Crystal record: FeReVO6 (P42nm)

The starting structure is that of FeVSbO6 (P42nm), with Sb replaced by Re.

Method
VASP relaxed the atoms and the lattice in PBE+U, with PBE PAW potentials (O, V_pv, Fe_pv, Re), a 520 eV cutoff, Gaussian smearing of 0.05 eV, U = 3.25 eV on V d, U = 5.3 eV on Fe d and 5×5×3 k-points along the computed cell's own vectors. r2SCAN was run once at that geometry, with no U, from the same starting spins. The spins are collinear and spin–orbit coupling is left out, so no moment has an orbital part. An atom's moment is the part within a sphere round it, so the atoms' moments needn't add up to the cell's. In a test, such moments on V to Ni lay typically 0.2 to 0.4 μB from measured ordered moments. In a test, a search of spin orders like the one below ended with antiparallel spins for three in four known antiferromagnets, and with parallel ones for seven in eight ferromagnets.

Computing times, on virtual CPUs of a shared Intel Xeon server
Method | k-points | Work | Runs | Total CPU time
PBE+U (VASP) | 5×5×3 | 1 cell of 18 atoms, relaxed | 7 | 4.7 h
r2SCAN (VASP) | 5×5×3 | 1 cell of 18 atoms, fixed geometry | 1 | 26 min
A total includes any relaxation, mostly from another method's geometry, and further runs for band edges, spin states, other properties or references, whose cells and meshes can differ.

The PBE+U formation energy is against the pure elements, each relaxed by the same method but with no U on V or Fe. It includes the fitted corrections of Wang et al. (2021) that the Materials Project uses: −0.687 eV for each O, −1.700 eV for each V and −2.256 eV for each Fe. In a test on known compounds, such values lay typically 0.05 eV per atom from measured enthalpies, and over 0.18 in one case of ten. It doesn't show whether the crystal is stable against other compounds.

Structure
The crystal is tetragonal (P42nm). Its 18-atom cell in fractional coordinates:
a, b, c = 4.711, 4.711, 9.129 Å; α, β, γ = 90°, 90°, 90°
O 0.6873 0.3127 0.1754
O 0.3127 0.6873 0.1754
O 0.8127 0.8127 0.6754
O 0.1873 0.1873 0.6754
O 0.7057 0.2943 0.4802
O 0.2943 0.7057 0.4802
O 0.7943 0.7943 0.9802
O 0.2057 0.2057 0.9802
O 0.716 0.284 0.8432
O 0.284 0.716 0.8432
O 0.784 0.784 0.3432
O 0.216 0.216 0.3432
V 0.5 0.5 0.9985
V 0 0 0.4985
Fe 0 0 0.168
Fe 0.5 0.5 0.668
Re 0 0 0.836
Re 0.5 0.5 0.336

Spin moments in μB, in the same order of atoms:
PBE+U: −0.04 −0.04 0.04 0.04 0.02 0.02 −0.02 −0.02 −0.02 −0.02 0.02 0.02 1.72 −1.72 −3.71 3.71 0.18 −0.18
r2SCAN: −0.10 −0.10 0.10 0.10 0.07 0.07 −0.07 −0.07 0.02 0.02 −0.02 −0.02 1.56 −1.56 −3.86 3.86 0.53 −0.53

Results
Net spin moment of the 18-atom cell: PBE+U gives 0.00 μB, r2SCAN gives 0.00 μB
Formation energy: PBE+U gives −2.075 eV/atom
Volume: PBE+U gives 11.26 Å³ per atom

In PBE+U the state given has antiparallel spins that cancel, and a gap at the computed k-points. Its spins started with sizes of 3 μB on V and 5 μB on Fe. The crystal was first relaxed from a start with parallel spins, and two other patterns of signs were then tried at that geometry. The lower lay 12 meV per atom of Fe or V below the first state, so it was relaxed in its turn and is the one given. The first had parallel spins, with a net moment of 12.00 μB for this cell. An order that wasn't tried may lie lower. The relaxation kept the symmetry of the atoms and their starting spins. Any distortions of under 0.02 Å were then averaged out.